Computed properties of MoRu3Cu2 (P-6m2)

MoRu3Cu2 was built from MoRu3Rh2 (P-6m2; itself made from Ru by substitution) by replacing Rh by Cu.

Method
r2SCAN: meta-GGA DFT (VASP), gave the structure
PET-OMat-S: machine-learned potential, relaxed for itself

Computing times, on virtual CPUs of a shared Intel Xeon server
Method | k-points | One run
r2SCAN (VASP) | 16×16×3 | not given
r2SCAN (GPAW) | 16×16×3 | 94 s on 8 CPUs
LAK (VASP) | 16×16×3 | not given
PET-OMat-S | n/a | under 1 s on 1 CPU
One run is the wall time to compute the 6-atom cell from scratch, at fixed geometry with those k-points, plus any analysis of its bands, orbitals and charges, which differs between methods.

The density of states is a broadened average over interpolated bands, and can be 20% or more from the value at the Fermi level itself.

Structure
data_MoRu3Cu2
_symmetry_space_group_name_H-M 'P-6m2'
_symmetry_Int_Tables_number 187
_cell_length_a 2.706
_cell_length_b 2.706
_cell_length_c 12.791
_cell_angle_alpha 90
_cell_angle_beta 90
_cell_angle_gamma 120
loop_
_atom_site_label
_atom_site_fract_x
_atom_site_fract_y
_atom_site_fract_z
Mo1 0.6667 0.3333 0
Ru1 0 0 0.1683
Ru2 0 0 0.5
Cu1 0.6667 0.3333 0.3364

Properties
Formation energy (eV/atom): r2SCAN gives 0.240, PET-OMat-S gives 0.206
Volume per atom (Å³): r2SCAN gives 13.52, PET-OMat-S gives 13.69
Bulk modulus (GPa): PET-OMat-S gives 221
Density of states at E_F (states/eV per atom): r2SCAN gives 1.10

It has no band gap in r2SCAN, and the states at the Fermi level are mainly Ru d.

Stability
At 0 K, PET-OMat-S finds no imaginary vibration at the zone centre. In r2SCAN it is unstable against its elements.